Relaxed structures from a DFT study of interstitial P in Al2O3 (R-3c)

They can include metastable forms and reference structures, such as a clean host or a free molecule. Learned potentials proposed many of the starting structures, and made any amorphous part.

A periodic cell (Al32O48P, charge +3), relaxed in HSE06:
81
Lattice="-4.7595 -8.2436 0 -9.5189 0 0 -4.7595 -2.7479 -8.6638" pbc="T T T"
Al -9.501 -8.268 -8.433
Al -14.281 -8.237 -8.433
Al -7.158 -4.148 -8.433
O -13.349 -9.615 -7.615
O -15.931 -8.369 -7.583
O -11.161 -8.384 -7.614
O -8.792 -6.77 -7.583
O -6.217 -5.51 -7.583
O -6.431 -2.65 -7.615
O -8.62 -9.638 -7.531
O -13.535 -6.787 -7.531
O -10.962 -5.521 -7.521
O -13.569 -4.256 -7.52
O -8.784 -4.225 -7.53
O -11.169 -2.629 -7.52
Al -11.899 -4.135 -6.902
Al -11.859 -6.94 -6.77
Al -7.141 -6.884 -6.759
Al -4.83 -2.77 -6.77
Al -9.491 -2.698 -6.77
Al -11.9 -9.632 -6.434
Al -16.655 -9.578 -6.252
Al -14.329 -5.534 -6.252
Al -9.476 -5.541 -6.252
O -12.581 -5.522 -5.482
O -10.364 -4.035 -5.483
O -12.757 -2.856 -5.482
O -15.017 -9.755 -5.445
O -7.867 -8.138 -5.421
O -15.212 -6.887 -5.421
O -10.447 -6.871 -5.445
O -7.862 -5.631 -5.421
O -5.476 -4.028 -5.445
O -10.342 -9.742 -5.348
O -12.585 -8.231 -5.347
O -8.014 -2.684 -5.349
Al -14.343 -8.251 -4.604
Al -9.483 -8.207 -4.604
Al -7.115 -4.194 -4.604
Al -11.9 -4.136 -4.352
Al -7.14 -6.884 -4.083
Al -11.87 -6.812 -4.101
Al -9.596 -2.771 -4.101
Al -4.714 -2.824 -4.101
Al -7.14 -1.387 -3.796
O -10.901 -8.158 -3.367
O -6.364 -2.989 -3.367
O -8.916 -1.259 -3.367
O -6.246 -8.254 -3.255
O -13.528 -6.992 -3.283
O -8.773 -6.973 -3.255
O -6.402 -5.424 -3.256
O -8.612 -4.118 -3.284
O -4.041 -1.297 -3.283
O -11.163 -5.382 -3.215
O -3.83 -4.151 -3.215
O -11.188 -2.873 -3.215
Al -9.507 -5.491 -2.401
Al -4.751 -5.532 -2.401
Al -2.404 -1.386 -2.401
Al -14.332 -8.258 -1.981
Al -9.494 -8.213 -1.981
Al -7.115 -4.182 -1.981
Al -11.9 -4.136 -1.794
P -7.14 -1.389 -1.563
O -7.878 -8.38 -1.106
O -10.263 -6.787 -1.087
O -5.477 -6.778 -1.106
O -12.819 -5.542 -1.054
O -8.066 -5.497 -1.106
O -10.223 -4.231 -1.054
O -5.493 -4.231 -1.086
O -3.139 -2.639 -1.054
O -10.425 -1.395 -1.086
O -12.701 -8.382 -0.992
O -7.825 -2.709 -0.994
O -5.655 -1.321 -0.992
Al -7.141 -6.884 -0.341
Al -11.882 -6.902 -0.184
Al -4.785 -2.77 -0.184
Al -9.514 -2.738 -0.184

A periodic cell (Al32O48P, charge +3), relaxed in DD-RSH-CAM:
81
Lattice="-4.7595 -8.2436 0 -9.5189 0 0 -4.7595 -2.7479 -8.6638" pbc="T T T"
Al -9.502 -8.268 -8.433
Al -14.28 -8.236 -8.433
Al -7.159 -4.147 -8.433
O -13.346 -9.614 -7.614
O -15.933 -8.372 -7.583
O -11.162 -8.387 -7.613
O -8.793 -6.767 -7.584
O -6.214 -5.511 -7.583
O -6.433 -2.648 -7.614
O -8.618 -9.641 -7.536
O -13.534 -6.784 -7.536
O -10.959 -5.518 -7.506
O -13.567 -4.26 -7.504
O -8.788 -4.225 -7.535
O -11.173 -2.628 -7.505
Al -11.899 -4.135 -6.889
Al -11.856 -6.941 -6.77
Al -7.14 -6.884 -6.757
Al -4.832 -2.772 -6.77
Al -9.492 -2.696 -6.77
Al -11.9 -9.632 -6.431
Al -16.655 -9.579 -6.252
Al -14.328 -5.533 -6.251
Al -9.477 -5.541 -6.252
O -12.578 -5.52 -5.481
O -10.367 -4.034 -5.483
O -12.757 -2.859 -5.482
O -15.019 -9.754 -5.447
O -10.337 -9.746 -5.353
O -12.584 -8.226 -5.352
O -7.867 -8.138 -5.422
O -15.212 -6.887 -5.421
O -10.445 -6.87 -5.447
O -7.862 -5.631 -5.422
O -5.476 -4.03 -5.447
O -8.019 -2.685 -5.353
Al -14.341 -8.253 -4.607
Al -9.485 -8.208 -4.608
Al -7.115 -4.192 -4.608
Al -11.9 -4.136 -4.346
Al -7.14 -6.884 -4.083
Al -11.867 -6.813 -4.104
Al -9.597 -2.768 -4.104
Al -4.717 -2.826 -4.104
Al -7.141 -1.387 -3.776
O -10.898 -8.161 -3.384
O -6.369 -2.991 -3.384
O -8.915 -1.254 -3.383
O -6.243 -8.252 -3.255
O -13.526 -6.992 -3.28
O -8.774 -6.976 -3.254
O -6.404 -5.422 -3.255
O -8.612 -4.117 -3.281
O -4.042 -1.297 -3.281
O -11.164 -5.381 -3.217
O -3.828 -4.15 -3.217
O -11.188 -2.875 -3.217
Al -9.507 -5.491 -2.402
Al -4.75 -5.531 -2.402
Al -2.404 -1.387 -2.402
Al -14.336 -8.255 -1.985
Al -9.49 -8.211 -1.985
Al -7.115 -4.187 -1.986
Al -11.9 -4.137 -1.79
P -7.14 -1.389 -1.548
O -7.876 -8.381 -1.109
O -10.263 -6.789 -1.087
O -5.478 -6.774 -1.109
O -12.823 -5.539 -1.051
O -8.068 -5.5 -1.109
O -10.224 -4.236 -1.051
O -5.495 -4.23 -1.087
O -3.134 -2.637 -1.051
O -10.423 -1.393 -1.086
O -12.694 -8.386 -0.995
O -7.825 -2.701 -0.997
O -5.662 -1.326 -0.995
Al -7.141 -6.884 -0.341
Al -11.882 -6.901 -0.18
Al -4.784 -2.77 -0.18
Al -9.515 -2.739 -0.18

A periodic cell (Al32O48P, charge +4, atomic moments summing to 0.8 μB), relaxed in r2SCAN:
81
Lattice="-4.7595 -8.2436 0 -9.5189 0 0 -4.7595 -2.7479 -8.6638" pbc="T T T"
Al -14.187 -8.232 -8.495
Al -9.551 -8.174 -8.496
Al -11.92 -4.188 -8.495
Al -7.127 -4.117 -8.314
O -8.543 -9.651 -7.658
O -15.971 -8.368 -7.659
O -11.146 -2.574 -7.66
O -13.364 -9.605 -7.587
O -11.142 -8.357 -7.608
O -13.55 -6.762 -7.609
O -8.774 -6.773 -7.588
O -10.966 -5.474 -7.608
O -6.197 -5.501 -7.575
O -13.52 -4.214 -7.587
O -8.79 -4.23 -7.574
O -6.394 -2.619 -7.574
P -16.646 -9.613 -6.936
Al -11.886 -6.865 -6.785
Al -7.157 -6.791 -6.712
Al -9.428 -2.754 -6.712
Al -4.796 -2.807 -6.712
Al -11.862 -9.599 -6.273
Al -14.266 -5.519 -6.274
Al -9.53 -5.477 -6.274
O -14.977 -9.693 -5.394
O -10.199 -9.736 -5.434
O -12.582 -8.127 -5.443
O -7.892 -8.13 -5.396
O -15.215 -6.891 -5.434
O -10.446 -6.837 -5.443
O -12.63 -5.634 -5.443
O -7.873 -5.599 -5.423
O -10.244 -3.97 -5.434
O -5.472 -4.024 -5.423
O -12.788 -2.774 -5.396
O -8.036 -2.731 -5.422
Al -16.645 -9.612 -4.562
Al -14.186 -8.192 -4.616
Al -9.586 -8.193 -4.616
Al -11.886 -4.21 -4.616
Al -7.127 -4.117 -4.591
Al -11.885 -6.865 -4.143
Al -7.148 -6.797 -4.086
Al -9.436 -2.758 -4.085
Al -4.796 -2.796 -4.086
O -6.311 -8.334 -3.336
O -10.945 -8.243 -3.269
O -13.549 -6.989 -3.268
O -8.783 -6.992 -3.273
O -11.163 -5.359 -3.269
O -6.401 -5.37 -3.267
O -8.575 -4.118 -3.267
O -3.808 -4.114 -3.273
O -6.403 -2.861 -3.267
O -11.187 -2.713 -3.336
O -3.883 -1.301 -3.336
O -8.788 -1.242 -3.272
Al -9.486 -5.478 -2.461
Al -4.769 -5.48 -2.461
Al -7.124 -1.394 -2.461
Al -2.367 -1.369 -2.144
Al -14.277 -8.268 -1.958
Al -9.475 -8.234 -1.958
Al -11.906 -4.092 -1.958
Al -7.127 -4.117 -1.931
O -12.626 -8.395 -1.148
O -7.871 -8.351 -1.054
O -5.466 -6.772 -1.119
O -10.191 -6.743 -1.149
O -12.841 -5.459 -1.148
O -8.037 -5.5 -1.111
O -10.255 -4.231 -1.118
O -5.473 -4.215 -1.112
O -7.87 -2.637 -1.112
O -3.089 -2.646 -1.055
O -10.42 -1.357 -1.055
O -5.659 -1.351 -1.119
Al -11.885 -6.864 -0.798
Al -7.108 -6.865 -0.253
Al -9.515 -2.76 -0.253
Al -4.757 -2.728 -0.253

A periodic cell (Al32O48P, charge +4, atomic moments summing to 0.8 μB), relaxed in r2SCAN:
81
Lattice="-4.7595 -8.2436 0 -9.5189 0 0 -4.7595 -2.7479 -8.6638" pbc="T T T"
Al -14.294 -8.231 -8.411
Al -11.887 -4.124 -8.41
Al -7.128 -4.092 -8.411
Al -9.517 -8.229 -7.866
O -13.366 -9.595 -7.552
O -13.533 -6.744 -7.61
O -6.223 -5.495 -7.609
O -13.555 -4.206 -7.608
O -8.773 -4.214 -7.552
O -11.17 -2.636 -7.552
O -8.562 -9.636 -7.516
O -11.211 -8.353 -7.515
O -15.937 -8.323 -7.545
O -8.776 -6.699 -7.515
O -10.984 -5.5 -7.545
O -6.388 -2.62 -7.546
Al -11.928 -6.861 -6.706
Al -7.125 -6.827 -6.706
Al -4.738 -2.758 -6.706
Al -9.516 -2.735 -6.732
Al -14.277 -5.482 -6.519
Al -16.634 -9.615 -6.203
Al -11.917 -9.617 -6.203
Al -9.519 -5.458 -6.202
O -15.002 -9.725 -5.396
O -10.24 -9.736 -5.395
O -12.62 -8.103 -5.391
O -7.854 -8.106 -5.396
O -10.458 -6.852 -5.395
O -7.855 -5.609 -5.391
O -10.24 -3.991 -5.397
O -12.836 -2.737 -5.391
O -8.068 -2.733 -5.396
O -15.092 -6.761 -5.327
O -12.761 -5.551 -5.328
O -5.457 -4.139 -5.328
Al -14.255 -8.299 -4.578
Al -11.848 -4.056 -4.578
Al -7.207 -4.093 -4.578
Al -9.517 -8.23 -4.521
Al -4.757 -5.482 -4.102
Al -9.517 -2.734 -4.073
Al -11.817 -6.902 -4.048
Al -7.217 -6.903 -4.048
Al -4.757 -2.641 -4.047
O -13.511 -6.964 -3.267
O -6.426 -5.403 -3.268
O -3.855 -4.077 -3.269
O -10.957 -8.259 -3.221
O -6.188 -8.205 -3.23
O -8.821 -6.969 -3.221
O -11.203 -5.359 -3.23
O -8.608 -4.121 -3.241
O -6.399 -2.882 -3.229
O -11.172 -2.827 -3.24
O -8.77 -1.253 -3.241
O -4.013 -1.218 -3.221
Al -9.54 -5.496 -2.39
Al -7.113 -1.375 -2.39
Al -2.377 -1.333 -2.39
Al -14.246 -8.305 -1.951
Al -7.216 -4.098 -1.951
Al -11.848 -4.046 -1.952
Al -9.517 -8.231 -1.879
P -4.758 -5.484 -1.728
O -12.629 -8.323 -1.076
O -7.852 -8.334 -1.055
O -10.261 -6.739 -1.056
O -8.039 -5.49 -1.077
O -10.25 -4.233 -1.089
O -7.854 -2.622 -1.09
O -3.123 -2.639 -1.077
O -10.447 -1.352 -1.089
O -5.678 -1.378 -1.055
O -5.433 -6.73 -1.007
O -12.861 -5.446 -1.005
O -5.497 -4.279 -1.003
Al -9.517 -2.735 -0.35
Al -11.851 -6.922 -0.169
Al -7.216 -6.863 -0.169
Al -4.723 -2.663 -0.168

A periodic cell (Al32O48P, atomic moments summing to 0.7 μB), relaxed in r2SCAN:
81
Lattice="-4.7595 -8.2436 0 -9.5189 0 0 -4.7595 -2.7479 -8.6638" pbc="T T T"
Al -14.296 -8.255 -8.441
Al -11.906 -4.098 -8.419
Al -7.019 -4.076 -8.399
Al -9.406 -8.298 -8.245
O -13.368 -9.621 -7.592
O -15.933 -8.354 -7.581
O -13.525 -6.771 -7.615
O -6.169 -5.487 -7.55
O -13.533 -4.235 -7.561
O -11.167 -2.621 -7.571
O -8.564 -9.664 -7.533
O -11.186 -8.425 -7.486
O -8.713 -6.711 -7.533
O -10.966 -5.426 -7.515
O -8.706 -4.178 -7.547
O -6.38 -2.626 -7.548
Al -11.899 -6.879 -6.719
Al -7.093 -6.864 -6.716
Al -4.742 -2.773 -6.674
Al -9.521 -2.731 -6.744
Al -14.254 -5.507 -6.262
Al -16.652 -9.634 -6.239
Al -11.905 -9.635 -6.23
Al -9.512 -5.511 -6.236
O -10.244 -9.758 -5.384
O -15.012 -9.728 -5.418
O -12.641 -8.148 -5.403
O -7.868 -8.149 -5.406
O -15.189 -6.879 -5.422
O -10.433 -6.896 -5.417
O -12.616 -5.651 -5.443
O -7.863 -5.616 -5.41
O -10.26 -4.009 -5.438
O -5.48 -4.028 -5.413
O -12.814 -2.755 -5.405
O -8.09 -2.755 -5.433
Al -14.288 -8.251 -4.57
Al -9.52 -8.279 -4.561
Al -11.9 -4.148 -4.606
Al -7.138 -4.125 -4.644
Al -11.907 -6.899 -4.103
Al -7.157 -6.88 -4.089
Al -9.568 -2.736 -4.122
Al -4.789 -2.796 -4
O -3.776 -4.231 -3.386
O -10.986 -8.262 -3.256
O -6.231 -8.247 -3.262
O -13.551 -7.007 -3.261
O -8.814 -7.017 -3.262
O -11.198 -5.421 -3.268
O -6.439 -5.379 -3.293
O -8.753 -4.187 -3.339
O -6.562 -2.849 -3.334
O -8.82 -1.261 -3.271
O -11.185 -2.86 -3.249
O -4.041 -1.298 -3.206
Al -4.748 -5.544 -2.457
Al -9.625 -5.579 -2.418
Al -7.169 -1.359 -2.415
Al -2.356 -1.363 -2.388
Al -7.517 -4.095 -2.103
Al -14.269 -8.253 -1.93
Al -9.525 -8.243 -1.924
Al -11.926 -4.108 -1.927
O -4.908 -3.474 -1.656
O -7.989 -2.553 -1.156
O -7.87 -8.351 -1.076
O -12.636 -8.335 -1.085
O -10.305 -6.781 -1.101
O -5.501 -6.825 -1.093
O -8.2 -5.584 -1.138
O -12.839 -5.497 -1.071
O -10.273 -4.24 -1.089
O -10.395 -1.332 -1.064
O -2.904 -2.558 -1.006
O -5.702 -1.276 -1.016
P -5.947 -4.279 -0.736
Al -11.896 -6.882 -0.244
Al -7.152 -6.876 -0.249
Al -9.54 -2.745 -0.236
Al -4.541 -2.495 -0.208

A periodic cell (Al32O48P, charge -2, atomic moments summing to 0.6 μB), relaxed in r2SCAN:
81
Lattice="-4.7595 -8.2436 0 -9.5189 0 0 -4.7595 -2.7479 -8.6638" pbc="T T T"
Al -14.256 -8.231 -8.425
Al -9.513 -8.232 -8.391
Al -7.151 -4.094 -8.422
Al -12.007 -4.019 -8.116
O -13.825 -4.341 -7.814
O -10.997 -2.464 -7.679
O -13.311 -9.594 -7.581
O -8.568 -9.595 -7.568
O -11.149 -8.352 -7.555
O -15.919 -8.246 -7.602
O -13.547 -6.798 -7.562
O -8.821 -6.73 -7.57
O -6.302 -5.516 -7.605
O -8.793 -4.219 -7.575
O -11.012 -5.487 -7.516
O -6.397 -2.622 -7.538
Al -11.915 -6.917 -6.709
Al -7.168 -6.8 -6.726
Al -4.691 -2.785 -6.689
Al -9.454 -2.719 -6.716
Al -16.504 -9.423 -6.372
Al -14.3 -5.497 -6.337
Al -9.489 -5.512 -6.256
O -12.552 -3.593 -6.337
Al -11.87 -9.634 -6.228
O -14.81 -9.645 -5.475
O -10.284 -9.705 -5.374
O -12.592 -8.177 -5.375
O -7.894 -7.971 -5.443
O -10.436 -6.865 -5.384
O -15.195 -6.846 -5.41
O -12.695 -5.801 -5.376
O -7.849 -5.553 -5.414
O -10.118 -4.035 -5.407
O -5.479 -4.024 -5.392
O -8.018 -2.752 -5.391
Al -11.809 -4.362 -4.831
P -12.398 -2.316 -4.707
Al -7.142 -4.115 -4.553
Al -9.52 -8.256 -4.525
Al -14.252 -8.211 -4.547
Al -7.152 -6.844 -4.095
Al -11.921 -6.928 -4.05
Al -9.524 -2.735 -4.032
Al -4.842 -2.801 -3.928
O -11.195 -5.381 -3.294
O -11.04 -8.223 -3.169
O -6.228 -8.201 -3.243
O -13.565 -6.988 -3.199
O -8.803 -6.946 -3.247
O -6.424 -5.385 -3.223
O -8.585 -4.149 -3.25
O -6.466 -2.861 -3.191
O -8.78 -1.228 -3.206
O -3.947 -4.175 -3.075
O -4.21 -1.167 -3.052
O -10.858 -2.847 -2.834
Al -9.541 -5.485 -2.416
Al -2.398 -1.371 -2.419
Al -4.801 -5.526 -2.341
Al -7.173 -1.373 -2.276
Al -11.933 -4.097 -1.966
Al -14.303 -8.243 -1.9
Al -7.17 -4.129 -1.9
Al -9.568 -8.223 -1.835
O -10.264 -6.72 -1.104
O -5.499 -6.75 -1.053
O -8.058 -5.509 -1.07
O -7.931 -2.676 -1.115
O -3.162 -2.618 -1.066
O -10.526 -1.276 -1.056
O -12.672 -8.346 -1.005
O -7.901 -8.312 -1.034
O -12.825 -5.492 -1.045
O -10.265 -4.312 -1.043
O -5.546 -4.234 -1.009
O -5.752 -1.357 -0.999
Al -9.603 -2.754 -0.384
Al -11.896 -6.852 -0.267
Al -7.136 -6.864 -0.203
Al -4.815 -2.717 -0.223
